Relaxed structures: Nb2SC

Films of Nb2SC with (11-20) faces were cut to different thicknesses. Each has the bulk's composition, and bare surfaces. Indices refer to the conventional cell of the ordered crystal (P63/mmc). The in-plane lattice was held at the bulk's, and all atoms relaxed.

Nb2SC (P63/mmc), relaxed in r2SCAN (VASP):
{"group": "P6_3/mmc", "cell": {"a": 3.323, "c": 11.54}, "sites": [["C", "2a", 0, 0, 0], ["Nb", "4f", "1/3", "2/3", 0.0942], ["S", "2d", "1/3", "2/3", 0.75]]}

The (11-20) surface of Nb2SC (P63/mmc), 4.9 Å film, relaxed in r2SCAN (VASP):
24
Lattice="11.5327 0 0 0 5.758 0 0 0 16.2643" pbc="T T F"
S 2.883 0.724 6.181
S 8.65 5.034 6.181
C 0 2.879 6.611
C 5.766 2.879 6.611
Nb 6.948 1.131 6.761
Nb 10.351 1.131 6.761
Nb 1.182 4.627 6.761
Nb 4.584 4.627 6.761
C 0 0 8.132
C 5.766 0 8.132
Nb 1.228 1.88 8.132
Nb 4.538 1.88 8.132
S 8.65 2.078 8.132
S 2.883 3.68 8.132
Nb 6.995 3.878 8.132
Nb 10.304 3.878 8.132
Nb 6.948 1.131 9.504
Nb 10.351 1.131 9.504
Nb 1.182 4.627 9.504
Nb 4.584 4.627 9.504
C 0 2.879 9.653
C 5.766 2.879 9.653
S 2.883 0.724 10.083
S 8.65 5.034 10.083

The (11-20) surface of Nb2SC (P63/mmc), 6.5 Å film, relaxed in r2SCAN (VASP):
32
Lattice="11.5327 0 0 0 5.758 0 0 0 17.8964" pbc="T T F"
S 2.883 0.752 6.165
S 8.65 5.006 6.165
C 0 2.879 6.506
C 5.766 2.879 6.506
Nb 6.868 1.095 6.715
Nb 10.431 1.095 6.715
Nb 1.102 4.663 6.715
Nb 4.665 4.663 6.715
Nb 1.184 1.931 8.143
Nb 4.583 1.931 8.143
S 8.65 1.942 8.123
S 2.883 3.816 8.123
Nb 6.95 3.827 8.143
Nb 10.349 3.827 8.143
C 0 0 8.176
C 5.766 0 8.176
C 0 2.879 9.721
C 5.766 2.879 9.721
S 2.883 0.937 9.773
Nb 6.95 0.948 9.754
Nb 10.349 0.948 9.754
Nb 1.184 4.81 9.754
Nb 4.583 4.81 9.754
S 8.65 4.821 9.773
Nb 1.102 1.784 11.182
Nb 4.665 1.784 11.182
Nb 6.868 3.974 11.182
Nb 10.431 3.974 11.182
C 0 0 11.39
C 5.766 0 11.39
S 8.65 2.127 11.731
S 2.883 3.631 11.731

The (11-20) surface of Nb2SC (P63/mmc), 8.2 Å film, relaxed in r2SCAN (VASP):
40
Lattice="11.5327 0 0 0 5.758 0 0 0 19.5286" pbc="T T F"
S 2.883 0.775 6.198
S 8.65 4.983 6.198
C 0 2.879 6.526
C 5.766 2.879 6.526
Nb 6.892 1.114 6.73
Nb 10.408 1.114 6.73
Nb 1.125 4.644 6.73
Nb 4.641 4.644 6.73
C 0 0 8.144
C 5.766 0 8.144
S 8.65 1.949 8.086
S 2.883 3.809 8.086
Nb 1.158 1.92 8.154
Nb 4.608 1.92 8.154
Nb 6.925 3.838 8.154
Nb 10.374 3.838 8.154
S 2.883 0.905 9.764
Nb 6.915 0.965 9.764
Nb 10.384 0.965 9.764
C 0 2.879 9.764
C 5.766 2.879 9.764
Nb 1.149 4.793 9.764
Nb 4.618 4.793 9.764
S 8.65 4.853 9.764
C 0 0 11.385
C 5.766 0 11.385
Nb 1.158 1.92 11.374
Nb 4.608 1.92 11.374
S 8.65 1.949 11.442
S 2.883 3.809 11.442
Nb 6.925 3.838 11.374
Nb 10.374 3.838 11.374
Nb 6.892 1.114 12.799
Nb 10.408 1.114 12.799
Nb 1.125 4.644 12.799
Nb 4.641 4.644 12.799
C 0 2.879 13.003
C 5.766 2.879 13.003
S 2.883 0.775 13.331
S 8.65 4.983 13.331
